Relaxed structures: Ag2HgGeS4

In Ag2HgGeS4, a fraction x of the S atoms was replaced by Te. Every composition used one cell of 8 atoms with 4 of these sites, and the atoms and the lattice relaxed.

Ag2HgGeTe2S2 (C2), relaxed in vdW-DF (SIESTA):
{"group": "C2", "cell": {"a": 13.72, "b": 6.092, "c": 6.158, "beta": 114.92}, "sites": [["Ag", "4c", 0.2462, 0.5427, 0.3272], ["Ge", "2b", 0, 0.4635, 0.5], ["Hg", "2a", 0, 0.9615, 0], ["S", "4c", 0.1058, 0.2688, 0.3537], ["Te", "4c", 0.1407, 0.7259, 0.8463]]}

Ag2HgGeTe3S (Cm), relaxed in HSE06 (our DFT code):
{"group": "Cm", "cell": {"a": 9.013, "b": 8.789, "c": 7.508, "beta": 125.53}, "sites": [["Ag", "4b", 0.0213, 0.279, 0.4864], ["Ge", "2a", 0.4947, 0, 0.0296], ["Hg", "2a", 0.4353, 0.5, 0.9749], ["S", "2a", 0.3834, 0, 0.2238], ["Te", "2a", 0.3536, 0.5, 0.2816], ["Te", "4b", 0.3953, 0.2289, 0.7586]]}

Ag2HgGeTe4 (I-42m), relaxed in vdW-DF (SIESTA):
{"group": "I-42m", "cell": {"a": 6.536, "c": 13.086}, "sites": [["Ag", "4d", 0, 0.5, 0.25], ["Ge", "2b", 0, 0, 0.5], ["Hg", "2a", 0, 0, 0], ["Te", "8i", 0.2357, 0.2357, 0.6252]]}
